Sn2GeSb6S3Te9 (Cm)

This crystal was built from GeSb2STe3 (R3m; itself made from GeSb2Te4 by substitution) by replacing 66.7% of the Ge by Sn in an ordered pattern.

Structure relaxed by rVV10 in our DFT code.

Computing times, on virtual CPUs of a shared Intel Xeon (Granite Rapids) server
Method | k-points | One run
rVV10 (our DFT code) | 3×3×2 | 3.8 min on 2 CPUs
r2SCAN+rVV10+SOC (our DFT code) | 3×3×2 | 5 min on 8 CPUs
HSE06 (VASP) | 2×2×1 | not given
One run is the wall time to compute the 21-atom cell from scratch, at fixed geometry with those k-points, plus any analysis of its bands, orbitals and charges, which differs between methods.

The formation energy's elemental references include the S8 molecule. The geometry comes from the rVV10 functional, which tends to make lattice constants too large, by up to about 3%.

The crystal is monoclinic, Cm (No. 8), with a = 7.432 Å, b = 12.886 Å, c = 14.110 Å, β = 100.3°. Its sites are S 4b (0.046, 0.3341, 0.1368), 2a (0.044, 0, 0.1357); Sn 4b (0.404, 0.1667, 0.7128); Ge 2a (0.901, 0, 0.7048); Sb 4b (0.254, 0.1668, 0.2605), 2a (0.754, 0, 0.2609), 4b (0.340, 0.3329, 0.0198), 2a (0.341, 0, 0.0197); Te 4b (0.204, 0.3398, 0.5954), 2a (0.185, 0, 0.5954), 4b (0.464, 0.3326, 0.3852), 2a (0.461, 0, 0.3852), 4b (0.129, 0.1652, 0.8924), 2a (0.633, 0, 0.8926). Sn has 6 Te at 3.01 to 3.53 Å; Ge has 3 Te at 2.82 to 2.83 Å; Sb has 3 S at 2.95 to 3.03 and 3 Te at 3.02 to 3.06 Å.

Method | Formation energy (eV/atom) | Volume per atom (Å³)
rVV10 | −0.214 | 31.66